Relaxed structures: K2PdSe2

One point defect at a time was put into K2PdSe2: Se vacancy; Se-on-Pd antisite. The perfect cell has 35 atoms. Its lattice was held, and the atoms relaxed.

K2PdSe2 (Immm), relaxed in HSE06:
{"group": "Immm", "cell": {"a": 3.767, "b": 7.455, "c": 9.763}, "sites": [["K", "4i", 0, 0, 0.3043], ["Pd", "2b", 0, 0.5, 0.5], ["Se", "4g", 0, 0.2182, 0]]}

K2PdSe2 (Immm), relaxed in r2SCAN+rVV10:
{"group": "Immm", "cell": {"a": 3.752, "b": 7.363, "c": 9.575}, "sites": [["K", "4i", 0, 0, 0.3033], ["Pd", "2b", 0, 0.5, 0.5], ["Se", "4g", 0, 0.2228, 0]]}

A neutral Se vacancy in K2PdSe2 (Immm), 35-atom cell, relaxed in HSE06:
34
Lattice="0 0 9.7629 -7.5334 7.4547 0 -9.4168 -3.7274 -4.8815" pbc="T T T"
K -11.362 0.036 -2.941
K -13.207 3.731 -1.933
K -9.429 3.739 -1.903
Se -11.275 -1.625 0
Se -7.513 -1.6 0
Pd -9.404 0.015 0
Pd -5.602 0.03 0
Pd -1.852 -0.028 0
Se -11.303 1.634 0
Se -7.52 1.647 0
Se -3.718 1.685 0
Se -11.323 5.808 0
Se -7.541 5.894 0
K -13.207 3.731 1.933
K -9.429 3.739 1.903
K -5.661 3.731 1.886
K -11.362 0.036 2.941
K -7.453 0.053 2.942
K -3.735 -0.018 2.959
K -7.533 7.406 2.986
Se -5.681 -2.067 4.881
Se -9.447 2.036 4.881
Se -13.187 2.064 4.881
Se -5.634 2.083 4.881
Pd -15.108 3.699 4.881
Pd -11.352 3.707 4.881
Pd -7.544 3.675 4.881
Pd -3.762 3.717 4.881
Se -9.426 5.31 4.881
Se -5.671 5.314 4.881
K -3.735 -0.018 6.804
K -7.453 0.053 6.821
K -7.533 7.406 6.777
K -5.661 3.731 7.877

A neutral Se vacancy in K2PdSe2 (Immm), 35-atom cell, relaxed in PBEsol (doubtful: it relaxed to a cell whose proportions differ from the given one's by over 8%):
34
Lattice="0 0 9.6604 -7.5086 7.2838 0 -9.3857 -3.6419 -4.8302" pbc="T T T"
K -11.313 0.029 -2.896
K -13.161 3.642 -1.924
K -9.392 3.649 -1.901
Se -11.24 -1.608 0
Se -7.485 -1.585 0
Pd -9.372 0.015 0
Pd -5.578 0.028 0
Pd -1.842 -0.009 0
Se -11.263 1.622 0
Se -7.49 1.627 0
Se -3.701 1.668 0
Se -11.272 5.665 0
Se -7.518 5.737 0
K -13.161 3.642 1.924
K -9.392 3.649 1.901
K -5.644 3.644 1.888
K -11.313 0.029 2.896
K -7.441 0.042 2.902
K -3.727 -0.014 2.916
K -7.51 7.246 2.934
Se -5.669 -2.006 4.83
Se -13.152 1.998 4.83
Se -9.416 1.973 4.83
Se -5.617 2.013 4.83
Pd -15.06 3.623 4.83
Pd -11.318 3.618 4.83
Pd -7.52 3.592 4.83
Pd -3.75 3.636 4.83
Se -9.4 5.209 4.83
Se -5.653 5.218 4.83
K -3.727 -0.014 6.745
K -7.51 7.246 6.726
K -7.441 0.042 6.758
K -5.644 3.644 7.772

A neutral Se vacancy in K2PdSe2 (Immm), 35-atom cell, relaxed in r2SCAN:
34
Lattice="0 0 9.6797 -7.5392 7.43 0 -9.424 -3.715 -4.8399" pbc="T T T"
K -11.363 0.03 -2.907
K -13.217 3.715 -1.923
K -9.433 3.725 -1.898
Se -11.286 -1.638 0
Se -7.523 -1.616 0
Pd -9.413 0.016 0
Pd -5.607 0.027 0
Pd -1.856 -0.024 0
Se -11.311 1.652 0
Se -7.525 1.659 0
Se -3.72 1.694 0
Se -11.335 5.771 0
Se -7.547 5.862 0
K -13.217 3.715 1.923
K -9.433 3.725 1.898
K -5.666 3.72 1.883
K -11.363 0.03 2.907
K -7.464 0.046 2.91
K -3.74 -0.016 2.926
K -7.54 7.391 2.947
Se -5.688 -2.045 4.84
Se -13.194 2.039 4.84
Se -9.448 2.011 4.84
Se -5.637 2.059 4.84
Pd -15.117 3.689 4.84
Pd -11.36 3.693 4.84
Pd -7.547 3.667 4.84
Pd -3.765 3.71 4.84
Se -9.434 5.313 4.84
Se -5.674 5.322 4.84
K -7.54 7.391 6.732
K -7.464 0.046 6.769
K -3.74 -0.016 6.754
K -5.666 3.72 7.797

A neutral Se vacancy in K2PdSe2 (Immm), 35-atom cell, relaxed in r2SCAN+rVV10:
34
Lattice="0 0 9.5751 -7.504 7.3627 0 -9.38 -3.6813 -4.7876" pbc="T T T"
K -11.301 0.021 -2.881
K -13.152 3.68 -1.9
K -9.385 3.689 -1.879
Se -11.236 -1.637 0
Se -7.484 -1.617 0
Pd -9.368 0.014 0
Pd -5.576 0.026 0
Pd -1.835 -0.01 0
Se -11.257 1.65 0
Se -7.488 1.654 0
Se -3.701 1.694 0
Se -11.267 5.711 0
Se -7.511 5.794 0
K -13.152 3.68 1.9
K -9.385 3.689 1.879
K -5.64 3.685 1.867
K -11.301 0.021 2.881
K -7.443 0.032 2.885
K -3.726 -0.013 2.895
K -7.505 7.334 2.911
Se -5.663 -2.012 4.788
Se -13.143 2.014 4.788
Se -9.407 1.981 4.788
Se -5.613 2.027 4.788
Pd -7.514 3.635 4.788
Pd -15.057 3.67 4.788
Pd -11.31 3.662 4.788
Pd -3.748 3.677 4.788
Se -9.392 5.282 4.788
Se -5.649 5.291 4.788
K -7.443 0.032 6.69
K -3.726 -0.013 6.681
K -7.505 7.334 6.664
K -5.64 3.685 7.709

A neutral Se-on-Pd antisite in K2PdSe2 (Immm), 35-atom cell, relaxed in HSE06:
{"group": "C2/m", "cell": {"a": 20.255, "b": 9.763, "c": 10.598, "beta": 113.71}, "sites": [["K", "4g", 0, 0.1997, 0], ["K", "8j", 0.071, 0.2996, 0.4304], ["K", "8j", 0.1439, 0.1962, 0.858], ["K", "8j", 0.2112, 0.3029, 0.2834], ["Pd", "4i", 0.0714, 0.5, 0.9292], ["Pd", "4i", 0.1443, 0, 0.356], ["Pd", "4i", 0.2133, 0.5, 0.7854], ["Se", "2c", 0, 0, 0.5], ["Se", "4i", 0.0102, 0, 0.2575], ["Se", "4i", 0.0622, 0.5, 0.1568], ["Se", "4i", 0.0794, 0.5, 0.7011], ["Se", "4i", 0.1432, 0, 0.5896], ["Se", "4i", 0.1531, 0, 0.1293], ["Se", "4i", 0.2051, 0.5, 0.0133], ["Se", "4i", 0.2224, 0.5, 0.5587]]}

A neutral Se-on-Pd antisite in K2PdSe2 (Immm), 35-atom cell, relaxed in PBEsol (doubtful: it relaxed to a cell whose proportions differ from the given one's by over 8%):
{"group": "C2/m", "cell": {"a": 20.135, "b": 9.66, "c": 10.461, "beta": 114.66}, "sites": [["K", "4g", 0, 0.202, 0], ["K", "8j", 0.0713, 0.298, 0.4306], ["K", "8j", 0.1438, 0.1979, 0.8577], ["K", "8j", 0.2108, 0.3008, 0.283], ["Pd", "4i", 0.0717, 0.5, 0.9297], ["Pd", "4i", 0.144, 0, 0.3558], ["Pd", "4i", 0.2134, 0.5, 0.7852], ["Se", "2c", 0, 0, 0.5], ["Se", "4i", 0.0091, 0, 0.2537], ["Se", "4i", 0.0629, 0.5, 0.1593], ["Se", "4i", 0.0786, 0.5, 0.6991], ["Se", "4i", 0.145, 0, 0.5923], ["Se", "4i", 0.152, 0, 0.1265], ["Se", "4i", 0.2062, 0.5, 0.0156], ["Se", "4i", 0.2216, 0.5, 0.5562]]}

A neutral Se-on-Pd antisite in K2PdSe2 (Immm), 35-atom cell, relaxed in r2SCAN:
{"group": "C2/m", "cell": {"a": 20.26, "b": 9.68, "c": 10.585, "beta": 113.9}, "sites": [["K", "4g", 0, 0.2011, 0], ["K", "8j", 0.0712, 0.2988, 0.4304], ["K", "8j", 0.1437, 0.197, 0.8573], ["K", "8j", 0.2109, 0.3017, 0.2833], ["Pd", "4i", 0.0715, 0.5, 0.9294], ["Pd", "4i", 0.1444, 0, 0.3556], ["Pd", "4i", 0.2133, 0.5, 0.7858], ["Se", "2c", 0, 0, 0.5], ["Se", "4i", 0.0097, 0, 0.2552], ["Se", "4i", 0.0629, 0.5, 0.1588], ["Se", "4i", 0.0787, 0.5, 0.6994], ["Se", "4i", 0.1444, 0, 0.591], ["Se", "4i", 0.1523, 0, 0.1267], ["Se", "4i", 0.2058, 0.5, 0.0155], ["Se", "4i", 0.2214, 0.5, 0.557]]}

A neutral Se-on-Pd antisite in K2PdSe2 (Immm), 35-atom cell, relaxed in r2SCAN+rVV10:
{"group": "C2/m", "cell": {"a": 20.153, "b": 9.575, "c": 10.513, "beta": 114.12}, "sites": [["K", "4g", 0, 0.2015, 0], ["K", "8j", 0.0712, 0.2989, 0.4304], ["K", "8j", 0.1436, 0.197, 0.8571], ["K", "8j", 0.2108, 0.3014, 0.2832], ["Pd", "4i", 0.0716, 0.5, 0.9295], ["Pd", "4i", 0.1442, 0, 0.3557], ["Pd", "4i", 0.2135, 0.5, 0.7858], ["Se", "2c", 0, 0, 0.5], ["Se", "4i", 0.009, 0, 0.2539], ["Se", "4i", 0.0633, 0.5, 0.1604], ["Se", "4i", 0.0782, 0.5, 0.6981], ["Se", "4i", 0.1449, 0, 0.5925], ["Se", "4i", 0.1515, 0, 0.1252], ["Se", "4i", 0.2065, 0.5, 0.017], ["Se", "4i", 0.221, 0.5, 0.5555]]}
